Relaxed structures: RbLuAsI

Hydrostatic pressure was applied to RbLuAsI. The atoms and the lattice relaxed at each pressure.

RbLuAsI (R3m), at 1 GPa, relaxed in PBEsol:
{"group": "R3m", "cell": {"a": 4.221, "c": 24.752}, "sites": [["As", "3a", 0, 0, 0.7696], ["I", "3a", 0, 0, 0.2353], ["Lu", "3a", 0, 0, 0.4842], ["Rb", "3a", 0, 0, 0.0109]]}

RbLuAsI (R3m), at 2 GPa, relaxed in PBEsol:
{"group": "R3m", "cell": {"a": 4.184, "c": 24.497}, "sites": [["As", "3a", 0, 0, 0.769], ["I", "3a", 0, 0, 0.2359], ["Lu", "3a", 0, 0, 0.4846], ["Rb", "3a", 0, 0, 0.0104]]}

RbLuAsI (R3m), at 4 GPa, relaxed in PBEsol:
{"group": "R3m", "cell": {"a": 4.119, "c": 24.103}, "sites": [["As", "3a", 0, 0, 0.7681], ["I", "3a", 0, 0, 0.2368], ["Lu", "3a", 0, 0, 0.4853], ["Rb", "3a", 0, 0, 0.0098]]}
